Relaxed structures: BiSeO

In BiSeO, one Se atom in 10 was replaced by P, S or As. All runs used one cell of 30 atoms, in which the atoms and the lattice relaxed.

BiSeO (I4/mmm), relaxed in HSE12s:
{"group": "I4/mmm", "cell": {"a": 3.964, "c": 15.507}, "sites": [["Bi", "4e", 0, 0, 0.1703], ["O", "4d", 0, 0.5, 0.25], ["Se", "4e", 0, 0, 0.425]]}

P substituting for Se in BiSeO (I4/mmm), 1 in 10, spin-polarized, relaxed in r2SCAN:
{"group": "I4", "cell": {"a": 8.911, "c": 15.556}, "sites": [["Bi", "2a", 0, 0, 0.0276], ["Bi", "2a", 0, 0, 0.3678], ["Bi", "8c", 0.0958, 0.3018, 0.8718], ["Bi", "8c", 0.0965, 0.2917, 0.5339], ["O", "4b", 0, 0.5, 0.4504], ["O", "8c", 0.0993, 0.799, 0.4497], ["O", "8c", 0.101, 0.8028, 0.9496], ["P", "2a", 0, 0, 0.6194], ["Se", "2a", 0, 0, 0.7614], ["Se", "8c", 0.0988, 0.3032, 0.1254], ["Se", "8c", 0.1003, 0.2991, 0.2754]]}

P substituting for Se in BiSeO (I4/mmm), 1 in 10, spin-polarized, relaxed in PBEsol:
{"group": "I4", "cell": {"a": 8.864, "c": 15.377}, "sites": [["Bi", "2a", 0, 0, 0.0298], ["Bi", "2a", 0, 0, 0.3669], ["Bi", "8c", 0.0962, 0.3011, 0.8701], ["Bi", "8c", 0.097, 0.2922, 0.5348], ["O", "4b", 0, 0.5, 0.4507], ["O", "8c", 0.0995, 0.7993, 0.4494], ["O", "8c", 0.1014, 0.8021, 0.9499], ["P", "2a", 0, 0, 0.6192], ["Se", "2a", 0, 0, 0.7639], ["Se", "8c", 0.0977, 0.3024, 0.1241], ["Se", "8c", 0.1001, 0.2992, 0.2763]]}

P substituting for Se in BiSeO (I4/mmm), 1 in 10, spin-polarized, relaxed in r2SCAN+D4:
{"group": "I4", "cell": {"a": 8.879, "c": 15.465}, "sites": [["Bi", "2a", 0, 0, 0.0285], ["Bi", "2a", 0, 0, 0.3673], ["Bi", "8c", 0.096, 0.3016, 0.8711], ["Bi", "8c", 0.0967, 0.292, 0.5343], ["O", "4b", 0, 0.5, 0.4504], ["O", "8c", 0.0994, 0.799, 0.4497], ["O", "8c", 0.101, 0.8025, 0.9497], ["P", "2a", 0, 0, 0.6196], ["Se", "2a", 0, 0, 0.7622], ["Se", "8c", 0.0983, 0.3029, 0.125], ["Se", "8c", 0.1001, 0.299, 0.2756]]}

P substituting for Se in BiSeO (I4/mmm), 1 in 10, spin-polarized, relaxed in HSE06:
{"group": "I4", "cell": {"a": 8.873, "c": 15.539}, "sites": [["Bi", "2a", 0, 0, 0.0271], ["Bi", "2a", 0, 0, 0.3682], ["Bi", "8c", 0.0957, 0.302, 0.872], ["Bi", "8c", 0.0966, 0.2917, 0.5337], ["O", "4b", 0, 0.5, 0.4502], ["O", "8c", 0.0991, 0.799, 0.4498], ["O", "8c", 0.1008, 0.8027, 0.9496], ["P", "2a", 0, 0, 0.6195], ["Se", "2a", 0, 0, 0.7611], ["Se", "8c", 0.0993, 0.3035, 0.1256], ["Se", "8c", 0.1004, 0.2993, 0.2752]]}

P substituting for Se in BiSeO (I4/mmm), 1 in 10, spin-polarized, relaxed in HSE12s:
{"group": "I4", "cell": {"a": 8.841, "c": 15.515}, "sites": [["Bi", "2a", 0, 0, 0.0267], ["Bi", "2a", 0, 0, 0.3686], ["Bi", "8c", 0.0955, 0.302, 0.8724], ["Bi", "8c", 0.0965, 0.2916, 0.5333], ["O", "4b", 0, 0.5, 0.45], ["O", "8c", 0.0991, 0.7989, 0.45], ["O", "8c", 0.1006, 0.8029, 0.9495], ["P", "2a", 0, 0, 0.6196], ["Se", "2a", 0, 0, 0.7609], ["Se", "8c", 0.0994, 0.3036, 0.1258], ["Se", "8c", 0.1003, 0.2992, 0.275]]}

S substituting for Se in BiSeO (I4/mmm), 1 in 10, relaxed in r2SCAN:
{"group": "I4", "cell": {"a": 8.918, "c": 15.463}, "sites": [["Bi", "2a", 0, 0, 0.0306], ["Bi", "2a", 0, 0, 0.3689], ["Bi", "8c", 0.0988, 0.3001, 0.8694], ["Bi", "8c", 0.0989, 0.2977, 0.5317], ["O", "4b", 0, 0.5, 0.4508], ["O", "8c", 0.0997, 0.7996, 0.4503], ["O", "8c", 0.1002, 0.8004, 0.9501], ["S", "2a", 0, 0, 0.6223], ["Se", "2a", 0, 0, 0.7663], ["Se", "8c", 0.0992, 0.2996, 0.2763], ["Se", "8c", 0.1007, 0.3009, 0.1249]]}

S substituting for Se in BiSeO (I4/mmm), 1 in 10, relaxed in PBEsol:
{"group": "I4", "cell": {"a": 8.874, "c": 15.307}, "sites": [["Bi", "2a", 0, 0, 0.0321], ["Bi", "2a", 0, 0, 0.3676], ["Bi", "8c", 0.0989, 0.3001, 0.8682], ["Bi", "8c", 0.0991, 0.2976, 0.5328], ["O", "4b", 0, 0.5, 0.451], ["O", "8c", 0.0997, 0.7997, 0.4501], ["O", "8c", 0.1004, 0.8002, 0.9502], ["S", "2a", 0, 0, 0.6219], ["Se", "2a", 0, 0, 0.7676], ["Se", "8c", 0.0993, 0.2996, 0.2771], ["Se", "8c", 0.1, 0.3008, 0.1237]]}

S substituting for Se in BiSeO (I4/mmm), 1 in 10, relaxed in r2SCAN+D4:
{"group": "I4", "cell": {"a": 8.888, "c": 15.382}, "sites": [["Bi", "2a", 0, 0, 0.0312], ["Bi", "2a", 0, 0, 0.3684], ["Bi", "8c", 0.0989, 0.3, 0.8689], ["Bi", "8c", 0.0989, 0.2977, 0.5321], ["O", "4b", 0, 0.5, 0.4508], ["O", "8c", 0.0997, 0.7996, 0.4502], ["O", "8c", 0.1002, 0.8004, 0.9501], ["S", "2a", 0, 0, 0.6222], ["Se", "2a", 0, 0, 0.7666], ["Se", "8c", 0.0992, 0.2996, 0.2765], ["Se", "8c", 0.1005, 0.3009, 0.1246]]}

S substituting for Se in BiSeO (I4/mmm), 1 in 10, relaxed in HSE06:
{"group": "I4", "cell": {"a": 8.883, "c": 15.451}, "sites": [["Bi", "2a", 0, 0, 0.6303], ["Bi", "2a", 0, 0, 0.9693], ["Bi", "8c", 0.0988, 0.3001, 0.4698], ["Bi", "8c", 0.0988, 0.2977, 0.1312], ["O", "4b", 0, 0.5, 0.0508], ["O", "8c", 0.0996, 0.7996, 0.0503], ["O", "8c", 0.1002, 0.8003, 0.5501], ["S", "2a", 0, 0, 0.223], ["Se", "2a", 0, 0, 0.3664], ["Se", "8c", 0.0993, 0.2996, 0.876], ["Se", "8c", 0.1003, 0.3008, 0.7251]]}

S substituting for Se in BiSeO (I4/mmm), 1 in 10, relaxed in HSE12s:
{"group": "I4", "cell": {"a": 8.851, "c": 15.424}, "sites": [["Bi", "2a", 0, 0, 0.0299], ["Bi", "2a", 0, 0, 0.3697], ["Bi", "8c", 0.0987, 0.3001, 0.8702], ["Bi", "8c", 0.0988, 0.2977, 0.5308], ["O", "4b", 0, 0.5, 0.4508], ["O", "8c", 0.0996, 0.7996, 0.4503], ["O", "8c", 0.1001, 0.8004, 0.95], ["S", "2a", 0, 0, 0.623], ["Se", "2a", 0, 0, 0.7661], ["Se", "8c", 0.0992, 0.2996, 0.2758], ["Se", "8c", 0.1004, 0.3009, 0.1253]]}

As substituting for Se in BiSeO (I4/mmm), 1 in 10, spin-polarized, relaxed in r2SCAN:
{"group": "I4", "cell": {"a": 8.92, "c": 15.607}, "sites": [["As", "2a", 0, 0, 0.6214], ["Bi", "2a", 0, 0, 0.0278], ["Bi", "2a", 0, 0, 0.3689], ["Bi", "8c", 0.0971, 0.3008, 0.8711], ["Bi", "8c", 0.0976, 0.2954, 0.5323], ["O", "4b", 0, 0.5, 0.4496], ["O", "8c", 0.0998, 0.7994, 0.4497], ["O", "8c", 0.1005, 0.8021, 0.9497], ["Se", "2a", 0, 0, 0.77], ["Se", "8c", 0.0989, 0.3026, 0.1253], ["Se", "8c", 0.1, 0.2998, 0.2751]]}

As substituting for Se in BiSeO (I4/mmm), 1 in 10, spin-polarized, relaxed in PBEsol:
{"group": "I4", "cell": {"a": 8.875, "c": 15.44}, "sites": [["As", "2a", 0, 0, 0.6207], ["Bi", "2a", 0, 0, 0.0296], ["Bi", "2a", 0, 0, 0.3679], ["Bi", "8c", 0.0975, 0.3003, 0.8696], ["Bi", "8c", 0.0979, 0.2958, 0.5334], ["O", "4b", 0, 0.5, 0.4496], ["O", "8c", 0.1, 0.7996, 0.4495], ["O", "8c", 0.1008, 0.8017, 0.9499], ["Se", "2a", 0, 0, 0.772], ["Se", "8c", 0.0983, 0.3019, 0.1242], ["Se", "8c", 0.0999, 0.2999, 0.276]]}

As substituting for Se in BiSeO (I4/mmm), 1 in 10, spin-polarized, relaxed in r2SCAN+D4:
{"group": "I4", "cell": {"a": 8.889, "c": 15.522}, "sites": [["As", "2a", 0, 0, 0.2214], ["Bi", "2a", 0, 0, 0.6286], ["Bi", "2a", 0, 0, 0.9684], ["Bi", "8c", 0.0973, 0.3007, 0.4705], ["Bi", "8c", 0.0978, 0.2956, 0.1328], ["O", "4b", 0, 0.5, 0.0496], ["O", "8c", 0.0998, 0.7993, 0.0497], ["O", "8c", 0.1006, 0.8019, 0.5498], ["Se", "2a", 0, 0, 0.3705], ["Se", "8c", 0.0986, 0.3023, 0.725], ["Se", "8c", 0.0999, 0.2997, 0.8753]]}

As substituting for Se in BiSeO (I4/mmm), 1 in 10, spin-polarized, relaxed in HSE06:
{"group": "I4", "cell": {"a": 8.883, "c": 15.595}, "sites": [["As", "2a", 0, 0, 0.6216], ["Bi", "2a", 0, 0, 0.0272], ["Bi", "2a", 0, 0, 0.3695], ["Bi", "8c", 0.0971, 0.3009, 0.8712], ["Bi", "8c", 0.0978, 0.2956, 0.5321], ["O", "4b", 0, 0.5, 0.4494], ["O", "8c", 0.0995, 0.7993, 0.4498], ["O", "8c", 0.1004, 0.802, 0.9497], ["Se", "2a", 0, 0, 0.7699], ["Se", "8c", 0.0996, 0.303, 0.1256], ["Se", "8c", 0.1001, 0.3001, 0.2748]]}

As substituting for Se in BiSeO (I4/mmm), 1 in 10, spin-polarized, relaxed in HSE12s:
{"group": "I4", "cell": {"a": 8.85, "c": 15.552}, "sites": [["As", "2a", 0, 0, 0.2221], ["Bi", "2a", 0, 0, 0.6272], ["Bi", "2a", 0, 0, 0.9696], ["Bi", "8c", 0.0973, 0.3012, 0.4714], ["Bi", "8c", 0.0982, 0.2961, 0.1317], ["O", "4b", 0, 0.5, 0.0494], ["O", "8c", 0.0992, 0.7989, 0.0497], ["O", "8c", 0.1, 0.8016, 0.5499], ["Se", "2a", 0, 0, 0.37], ["Se", "8c", 0.0992, 0.3033, 0.7256], ["Se", "8c", 0.0993, 0.3003, 0.8748]]}
